Computed properties of Ca5BiPO2 (Cm)

Ca5BiPO2 was modelled from Ba5Bi2O2 (C2/m) by replacing 50% of the Bi by Sb in an ordered pattern, then replacing Sb by P, then replacing Ba by Ca.

How was it computed?
VASP relaxed the cell in r2SCAN, with PBE PAW potentials (O, P, Ca_sv, Bi_d), a 520 eV cutoff, Gaussian smearing of 0.02 eV. That geometry also served for the hybrid HSE06 (VASP). A copy was also relaxed with PBEsol (GPAW).

Computing times, on virtual CPUs of a shared AMD EPYC server
Method | k-points | One run
r2SCAN (VASP) | 5×5×3 | not given
PBEsol (GPAW) | 5×5×3 | 5 min on 4 CPUs
r2SCAN+D3(BJ) (GPAW) | 5×5×3 | 11 min on 8 CPUs
mBEEF (VASP) | 5×5×3 | not given
HSE06 (VASP) | 3×3×2 | not given
HSEsol (VASP) | 3×3×2 | not given
One run is the wall time to compute the 9-atom cell from scratch, at fixed geometry with those k-points, plus any analysis of its bands, orbitals and charges, which differs between methods.

An atom moved by 1.0 Å as the cell relaxed, so its bonds may not be those that it was built with. The cell's proportions changed by 27% as it relaxed. Spin-orbit coupling is left out of the properties listed below, though the crystal holds Bi. The formation energy's elemental references include orthorhombic P. Optical values are for the mean permittivity over polarisations, from direct transitions, broadened by 0.1 eV or more, and lack excitons, local fields and phonons. They have a k-mesh of their own (8×8×4), which can leave them a few per cent off. For HSE06 they come from the transitions of r2SCAN, all moved by the difference between the direct gaps, which can jump by a few tenths of an eV where that gap changes its k-point or its bands. The onset of absorption is not the band gap. In tests on known crystals, it was typically 23% too low in PBEsol and 8% too low in r2SCAN, but 9% too high with the hybrid HSE06.

Where are the atoms?
data_Ca5BiPO2
_symmetry_space_group_name_H-M 'Cm'
_symmetry_Int_Tables_number 8
_cell_length_a 14.742
_cell_length_b 4.581
_cell_length_c 6.963
_cell_angle_alpha 90
_cell_angle_beta 117.33
_cell_angle_gamma 90
loop_
_atom_site_label
_atom_site_fract_x
_atom_site_fract_y
_atom_site_fract_z
O1 0.848 0 0.166
O2 0.1763 0 0.887
Ca1 0.0644 0 0.0333
Ca2 0.7928 0 0.4183
Ca3 0.0362 0 0.5081
Ca4 0.6966 0 0.8426
Ca5 0.3654 0 0.1123
P1 0.5931 0 0.337
Bi1 0.4273 0 0.6954

What does the calculation predict?
Property | r2SCAN | HSE06 | PBEsol
Band gap (eV) | 1.87 | 2.08 | 1.43
Formation energy (eV/atom) | −2.010 | n/a | −1.833
Volume per atom (Å³) | 23.21 | n/a | 22.64
Onset of strong absorption (10 per μm), in eV | 2.38 | 2.58 | 1.98

In r2SCAN the gap is nearly direct; the valence edge is mainly Bi p.

What is known of its stability?
At 0 K, the machine-learned potential MACE-MPA-0 finds no imaginary vibration in a supercell of 72 atoms.